Relaxed structures: Ti3Ir

A uniaxial stress strained Ti3Ir along [001]. Positive strain is tensile. The atoms and the rest of the lattice relaxed, so that the only stress is the imposed one.

Ti3Ir (Pm-3n), relaxed in r2SCAN (our DFT code):
{"group": "Pm-3n", "cell": {"a": 4.996}, "sites": [["Ir", "2a", 0, 0, 0], ["Ti", "6c", 0, 0.5, 0.25]]}

Ti3Ir (Pm-3n), relaxed in LDA (VASP):
{"group": "Pm-3n", "cell": {"a": 4.912}, "sites": [["Ir", "2a", 0, 0, 0], ["Ti", "6c", 0, 0.5, 0.25]]}

Ti3Ir (Pm-3n), relaxed in r2SCAN+SOC (our DFT code):
{"group": "Pm-3n", "cell": {"a": 4.994}, "sites": [["Ir", "2a", 0, 0, 0], ["Ti", "6c", 0, 0.5, 0.25]]}

Ti3Ir (Pm-3n), relaxed in HSE06 (our DFT code):
{"group": "Pm-3n", "cell": {"a": 4.983}, "sites": [["Ir", "2a", 0, 0, 0], ["Ti", "6c", 0, 0.5, 0.25]]}

Ti3Ir (Pm-3n), relaxed in HSEsol (our DFT code):
{"group": "Pm-3n", "cell": {"a": 4.944}, "sites": [["Ir", "2a", 0, 0, 0], ["Ti", "6c", 0, 0.5, 0.25]]}

Ti3Ir (Pm-3n), -1% uniaxial strain along [001], relaxed in r2SCAN (our DFT code):
{"group": "P4_2/mmc", "cell": {"a": 5.021, "c": 4.946}, "sites": [["Ir", "2c", 0, 0.5, 0], ["Ti", "2e", 0, 0, 0.25], ["Ti", "4k", 0.2503, 0.5, 0.5]]}

Ti3Ir (Pm-3n), -1% uniaxial strain along [001], relaxed in PBEsol (our DFT code):
{"group": "P4_2/mmc", "cell": {"a": 4.979, "c": 4.906}, "sites": [["Ir", "2c", 0, 0.5, 0], ["Ti", "2e", 0, 0, 0.25], ["Ti", "4k", 0.2501, 0.5, 0.5]]}

Ti3Ir (Pm-3n), -1% uniaxial strain along [001], relaxed in LDA (VASP):
{"group": "P4_2/mmc", "cell": {"a": 4.935, "c": 4.863}, "sites": [["Ir", "2c", 0, 0.5, 0], ["Ti", "2e", 0, 0, 0.25], ["Ti", "4k", 0.2501, 0.5, 0.5]]}

Ti3Ir (Pm-3n), -1% uniaxial strain along [001], relaxed in r2SCAN+SOC (our DFT code):
{"group": "P4_2/mmc", "cell": {"a": 5.018, "c": 4.944}, "sites": [["Ir", "2c", 0, 0.5, 0], ["Ti", "2e", 0, 0, 0.25], ["Ti", "4k", 0.2503, 0.5, 0.5]]}

Ti3Ir (Pm-3n), -1% uniaxial strain along [001], relaxed in HSE06 (our DFT code):
{"group": "P4_2/mmc", "cell": {"a": 5.014, "c": 4.933}, "sites": [["Ir", "2c", 0, 0.5, 0], ["Ti", "2e", 0, 0, 0.25], ["Ti", "4k", 0.2509, 0.5, 0.5]]}

Ti3Ir (Pm-3n), -1% uniaxial strain along [001], relaxed in HSEsol (our DFT code):
{"group": "P4_2/mmc", "cell": {"a": 4.974, "c": 4.895}, "sites": [["Ir", "2c", 0, 0.5, 0], ["Ti", "2e", 0, 0, 0.25], ["Ti", "4k", 0.251, 0.5, 0.5]]}

Ti3Ir (Pm-3n), +1% uniaxial strain along [001], relaxed in r2SCAN (our DFT code):
{"group": "P4_2/mmc", "cell": {"a": 4.973, "c": 5.046}, "sites": [["Ir", "2c", 0, 0.5, 0], ["Ti", "2e", 0, 0, 0.25], ["Ti", "4k", 0.2497, 0.5, 0.5]]}

Ti3Ir (Pm-3n), +1% uniaxial strain along [001], relaxed in PBEsol (our DFT code):
{"group": "P4_2/mmc", "cell": {"a": 4.934, "c": 5.005}, "sites": [["Ir", "2c", 0, 0.5, 0], ["Ti", "2e", 0, 0, 0.25], ["Ti", "4k", 0.2498, 0.5, 0.5]]}

Ti3Ir (Pm-3n), +1% uniaxial strain along [001], relaxed in LDA (VASP):
{"group": "P4_2/mmc", "cell": {"a": 4.891, "c": 4.962}, "sites": [["Ir", "2c", 0, 0.5, 0], ["Ti", "2e", 0, 0, 0.25], ["Ti", "4k", 0.2498, 0.5, 0.5]]}

Ti3Ir (Pm-3n), +1% uniaxial strain along [001], relaxed in r2SCAN+SOC (our DFT code):
{"group": "P4_2/mmc", "cell": {"a": 4.971, "c": 5.044}, "sites": [["Ir", "2c", 0, 0.5, 0], ["Ti", "2e", 0, 0, 0.25], ["Ti", "4k", 0.2496, 0.5, 0.5]]}

Ti3Ir (Pm-3n), +1% uniaxial strain along [001], relaxed in HSE06 (our DFT code):
{"group": "P4_2/mmc", "cell": {"a": 4.955, "c": 5.033}, "sites": [["Ir", "2c", 0, 0.5, 0], ["Ti", "2e", 0, 0, 0.25], ["Ti", "4k", 0.249, 0.5, 0.5]]}

Ti3Ir (Pm-3n), +1% uniaxial strain along [001], relaxed in HSEsol (our DFT code):
{"group": "P4_2/mmc", "cell": {"a": 4.917, "c": 4.994}, "sites": [["Ir", "2c", 0, 0.5, 0], ["Ti", "2e", 0, 0, 0.25], ["Ti", "4k", 0.2491, 0.5, 0.5]]}

Ti3Ir (Pm-3n), +2% uniaxial strain along [001], relaxed in r2SCAN (our DFT code):
{"group": "P4_2/mmc", "cell": {"a": 4.952, "c": 5.096}, "sites": [["Ir", "2c", 0, 0.5, 0], ["Ti", "2e", 0, 0, 0.25], ["Ti", "4k", 0.2493, 0.5, 0.5]]}

Ti3Ir (Pm-3n), +2% uniaxial strain along [001], relaxed in PBEsol (our DFT code):
{"group": "P4_2/mmc", "cell": {"a": 4.914, "c": 5.055}, "sites": [["Ir", "2c", 0, 0.5, 0], ["Ti", "2e", 0, 0, 0.25], ["Ti", "4k", 0.2495, 0.5, 0.5]]}

Ti3Ir (Pm-3n), +2% uniaxial strain along [001], relaxed in LDA (VASP):
{"group": "P4_2/mmc", "cell": {"a": 4.871, "c": 5.011}, "sites": [["Ir", "2c", 0, 0.5, 0], ["Ti", "2e", 0, 0, 0.25], ["Ti", "4k", 0.2496, 0.5, 0.5]]}

Ti3Ir (Pm-3n), +2% uniaxial strain along [001], relaxed in r2SCAN+SOC (our DFT code):
{"group": "P4_2/mmc", "cell": {"a": 4.951, "c": 5.094}, "sites": [["Ir", "2c", 0, 0.5, 0], ["Ti", "2e", 0, 0, 0.25], ["Ti", "4k", 0.2493, 0.5, 0.5]]}

Ti3Ir (Pm-3n), +2% uniaxial strain along [001], relaxed in HSE06 (our DFT code):
{"group": "P4_2/mmc", "cell": {"a": 4.934, "c": 5.083}, "sites": [["Ir", "2c", 0, 0.5, 0], ["Ti", "2e", 0, 0, 0.25], ["Ti", "4k", 0.2482, 0.5, 0.5]]}

Ti3Ir (Pm-3n), +2% uniaxial strain along [001], relaxed in HSEsol (our DFT code):
{"group": "P4_2/mmc", "cell": {"a": 4.896, "c": 5.043}, "sites": [["Ir", "2c", 0, 0.5, 0], ["Ti", "2e", 0, 0, 0.25], ["Ti", "4k", 0.2483, 0.5, 0.5]]}

Ti3Ir (Pm-3n), +2% uniaxial strain along [001], other dimensions held, relaxed in r2SCAN (our DFT code):
{"group": "P4_2/mmc", "cell": {"a": 4.996, "c": 5.096}, "sites": [["Ir", "2c", 0, 0.5, 0], ["Ti", "2e", 0, 0, 0.25], ["Ti", "4k", 0.2495, 0.5, 0.5]]}

Ti3Ir (Pm-3n), +2% uniaxial strain along [001], other dimensions held, relaxed in PBEsol (our DFT code):
{"group": "P4_2/mmc", "cell": {"a": 4.956, "c": 5.055}, "sites": [["Ir", "2c", 0, 0.5, 0], ["Ti", "2e", 0, 0, 0.25], ["Ti", "4k", 0.2497, 0.5, 0.5]]}

Ti3Ir (Pm-3n), +2% uniaxial strain along [001], other dimensions held, relaxed in LDA (VASP):
{"group": "P4_2/mmc", "cell": {"a": 4.913, "c": 5.011}, "sites": [["Ir", "2c", 0, 0.5, 0], ["Ti", "2e", 0, 0, 0.25], ["Ti", "4k", 0.2497, 0.5, 0.5]]}

Ti3Ir (Pm-3n), +2% uniaxial strain along [001], other dimensions held, relaxed in r2SCAN+SOC (our DFT code):
{"group": "P4_2/mmc", "cell": {"a": 4.994, "c": 5.094}, "sites": [["Ir", "2c", 0, 0.5, 0], ["Ti", "2e", 0, 0, 0.25], ["Ti", "4k", 0.2495, 0.5, 0.5]]}

Ti3Ir (Pm-3n), +2% uniaxial strain along [001], other dimensions held, relaxed in HSE06 (our DFT code):
{"group": "P4_2/mmc", "cell": {"a": 4.983, "c": 5.083}, "sites": [["Ir", "2c", 0, 0.5, 0], ["Ti", "2e", 0, 0, 0.25], ["Ti", "4k", 0.2487, 0.5, 0.5]]}

Ti3Ir (Pm-3n), +2% uniaxial strain along [001], other dimensions held, relaxed in HSEsol (our DFT code):
{"group": "P4_2/mmc", "cell": {"a": 4.944, "c": 5.043}, "sites": [["Ir", "2c", 0, 0.5, 0], ["Ti", "2e", 0, 0, 0.25], ["Ti", "4k", 0.2488, 0.5, 0.5]]}
